Relaxed structures: Cs2NaZnF6

Biaxial strain was applied to Cs2NaZnF6 in the (111) plane. Positive strain is tensile. The atoms and the rest of the lattice relaxed, so that the only stress is the imposed one.

Cs2NaZnF6 (Fm-3m), relaxed in r2SCAN:
{"group": "Fm-3m", "cell": {"a": 8.7}, "sites": [["Cs", "8c", 0.25, 0.25, 0.25], ["F", "24e", 0, 0, 0.2739], ["Na", "4a", 0, 0, 0], ["Zn", "4b", 0, 0, 0.5]]}

Cs2NaZnF6 (Fm-3m), relaxed in r2SCAN+SOC:
{"group": "Fm-3m", "cell": {"a": 8.7}, "sites": [["Cs", "8c", 0.25, 0.25, 0.25], ["F", "24e", 0, 0, 0.2741], ["Na", "4a", 0, 0, 0], ["Zn", "4b", 0, 0, 0.5]]}

Cs2NaZnF6 (Fm-3m), relaxed in HSE06:
{"group": "Fm-3m", "cell": {"a": 8.8}, "sites": [["Cs", "8c", 0.25, 0.25, 0.25], ["F", "24e", 0, 0, 0.2746], ["Na", "4a", 0, 0, 0], ["Zn", "4b", 0, 0, 0.5]]}

Cs2NaZnF6 (Fm-3m), -1% biaxial strain in the (111) plane, relaxed in r2SCAN:
{"group": "R-3m", "cell": {"a": 6.09, "c": 15.179}, "sites": [["Cs", "6c", 0, 0, 0.2507], ["F", "18h", 0.0299, 0.5149, 0.2416], ["Na", "3a", 0, 0, 0], ["Zn", "3b", 0, 0, 0.5]]}

Cs2NaZnF6 (Fm-3m), -1% biaxial strain in the (111) plane, relaxed in PBEsol:
{"group": "R-3m", "cell": {"a": 6.077, "c": 15.153}, "sites": [["Cs", "6c", 0, 0, 0.2505], ["F", "18h", 0.0289, 0.5144, 0.2419], ["Na", "3a", 0, 0, 0], ["Zn", "3b", 0, 0, 0.5]]}

Cs2NaZnF6 (Fm-3m), -1% biaxial strain in the (111) plane, relaxed in r2SCAN+SOC:
{"group": "R-3m", "cell": {"a": 6.091, "c": 15.179}, "sites": [["Cs", "6c", 0, 0, 0.2507], ["F", "18h", 0.0301, 0.515, 0.2416], ["Na", "3a", 0, 0, 0], ["Zn", "3b", 0, 0, 0.5]]}

Cs2NaZnF6 (Fm-3m), -1% biaxial strain in the (111) plane, relaxed in HSE06:
{"group": "R-3m", "cell": {"a": 6.16, "c": 15.352}, "sites": [["Cs", "6c", 0, 0, 0.2505], ["F", "18h", 0.0308, 0.5154, 0.2414], ["Na", "3a", 0, 0, 0], ["Zn", "3b", 0, 0, 0.5]]}

Cs2NaZnF6 (Fm-3m), -0.5% biaxial strain in the (111) plane, relaxed in r2SCAN:
{"group": "R-3m", "cell": {"a": 6.121, "c": 15.123}, "sites": [["Cs", "6c", 0, 0, 0.2503], ["F", "18h", 0.0309, 0.5155, 0.2418], ["Na", "3a", 0, 0, 0], ["Zn", "3b", 0, 0, 0.5]]}

Cs2NaZnF6 (Fm-3m), -0.5% biaxial strain in the (111) plane, relaxed in PBEsol:
{"group": "R-3m", "cell": {"a": 6.108, "c": 15.094}, "sites": [["Cs", "6c", 0, 0, 0.2503], ["F", "18h", 0.0299, 0.5149, 0.2421], ["Na", "3a", 0, 0, 0], ["Zn", "3b", 0, 0, 0.5]]}

Cs2NaZnF6 (Fm-3m), -0.5% biaxial strain in the (111) plane, relaxed in r2SCAN+SOC:
{"group": "R-3m", "cell": {"a": 6.121, "c": 15.124}, "sites": [["Cs", "6c", 0, 0, 0.2503], ["F", "18h", 0.0311, 0.5155, 0.2418], ["Na", "3a", 0, 0, 0], ["Zn", "3b", 0, 0, 0.5]]}

Cs2NaZnF6 (Fm-3m), -0.5% biaxial strain in the (111) plane, relaxed in HSE06:
{"group": "R-3m", "cell": {"a": 6.191, "c": 15.296}, "sites": [["Cs", "6c", 0, 0, 0.2502], ["F", "18h", 0.0318, 0.5159, 0.2416], ["Na", "3a", 0, 0, 0], ["Zn", "3b", 0, 0, 0.5]]}

Cs2NaZnF6 (Fm-3m), +0.5% biaxial strain in the (111) plane, relaxed in r2SCAN:
{"group": "R-3m", "cell": {"a": 6.183, "c": 15.015}, "sites": [["Cs", "6c", 0, 0, 0.2497], ["F", "18h", 0.0329, 0.5165, 0.2422], ["Na", "3a", 0, 0, 0], ["Zn", "3b", 0, 0, 0.5]]}

Cs2NaZnF6 (Fm-3m), +0.5% biaxial strain in the (111) plane, relaxed in PBEsol:
{"group": "R-3m", "cell": {"a": 6.169, "c": 14.981}, "sites": [["Cs", "6c", 0, 0, 0.2497], ["F", "18h", 0.0319, 0.5159, 0.2425], ["Na", "3a", 0, 0, 0], ["Zn", "3b", 0, 0, 0.5]]}

Cs2NaZnF6 (Fm-3m), +0.5% biaxial strain in the (111) plane, relaxed in r2SCAN+SOC:
{"group": "R-3m", "cell": {"a": 6.183, "c": 15.017}, "sites": [["Cs", "6c", 0, 0, 0.2497], ["F", "18h", 0.0331, 0.5165, 0.2422], ["Na", "3a", 0, 0, 0], ["Zn", "3b", 0, 0, 0.5]]}

Cs2NaZnF6 (Fm-3m), +0.5% biaxial strain in the (111) plane, relaxed in HSE06:
{"group": "R-3m", "cell": {"a": 6.253, "c": 15.188}, "sites": [["Cs", "6c", 0, 0, 0.2498], ["F", "18h", 0.0338, 0.5169, 0.242], ["Na", "3a", 0, 0, 0], ["Zn", "3b", 0, 0, 0.5]]}

Cs2NaZnF6 (Fm-3m), +1% biaxial strain in the (111) plane, relaxed in r2SCAN:
{"group": "R-3m", "cell": {"a": 6.213, "c": 14.964}, "sites": [["Cs", "6c", 0, 0, 0.2494], ["F", "18h", 0.0339, 0.517, 0.2424], ["Na", "3a", 0, 0, 0], ["Zn", "3b", 0, 0, 0.5]]}

Cs2NaZnF6 (Fm-3m), +1% biaxial strain in the (111) plane, relaxed in PBEsol:
{"group": "R-3m", "cell": {"a": 6.2, "c": 14.926}, "sites": [["Cs", "6c", 0, 0, 0.2495], ["F", "18h", 0.0328, 0.5164, 0.2426], ["Na", "3a", 0, 0, 0], ["Zn", "3b", 0, 0, 0.5]]}

Cs2NaZnF6 (Fm-3m), +1% biaxial strain in the (111) plane, relaxed in r2SCAN+SOC:
{"group": "R-3m", "cell": {"a": 6.214, "c": 14.965}, "sites": [["Cs", "6c", 0, 0, 0.2494], ["F", "18h", 0.0341, 0.517, 0.2423], ["Na", "3a", 0, 0, 0], ["Zn", "3b", 0, 0, 0.5]]}

Cs2NaZnF6 (Fm-3m), +1% biaxial strain in the (111) plane, relaxed in HSE06:
{"group": "R-3m", "cell": {"a": 6.284, "c": 15.137}, "sites": [["Cs", "6c", 0, 0, 0.2495], ["F", "18h", 0.0347, 0.5174, 0.2421], ["Na", "3a", 0, 0, 0], ["Zn", "3b", 0, 0, 0.5]]}

Cs2NaZnF6 (Fm-3m), +1% biaxial strain in the (111) plane, other dimensions held, relaxed in r2SCAN:
{"group": "R-3m", "cell": {"a": 6.213, "c": 15.069}, "sites": [["Cs", "6c", 0, 0, 0.2497], ["F", "18h", 0.0339, 0.517, 0.242], ["Na", "3a", 0, 0, 0], ["Zn", "3b", 0, 0, 0.5]]}

Cs2NaZnF6 (Fm-3m), +1% biaxial strain in the (111) plane, other dimensions held, relaxed in PBEsol:
{"group": "R-3m", "cell": {"a": 6.2, "c": 15.036}, "sites": [["Cs", "6c", 0, 0, 0.2497], ["F", "18h", 0.0329, 0.5164, 0.2423], ["Na", "3a", 0, 0, 0], ["Zn", "3b", 0, 0, 0.5]]}

Cs2NaZnF6 (Fm-3m), +1% biaxial strain in the (111) plane, other dimensions held, relaxed in r2SCAN+SOC:
{"group": "R-3m", "cell": {"a": 6.214, "c": 15.069}, "sites": [["Cs", "6c", 0, 0, 0.2497], ["F", "18h", 0.0341, 0.517, 0.242], ["Na", "3a", 0, 0, 0], ["Zn", "3b", 0, 0, 0.5]]}

Cs2NaZnF6 (Fm-3m), +1% biaxial strain in the (111) plane, other dimensions held, relaxed in HSE06:
{"group": "R-3m", "cell": {"a": 6.284, "c": 15.241}, "sites": [["Cs", "6c", 0, 0, 0.2497], ["F", "18h", 0.0347, 0.5174, 0.2418], ["Na", "3a", 0, 0, 0], ["Zn", "3b", 0, 0, 0.5]]}
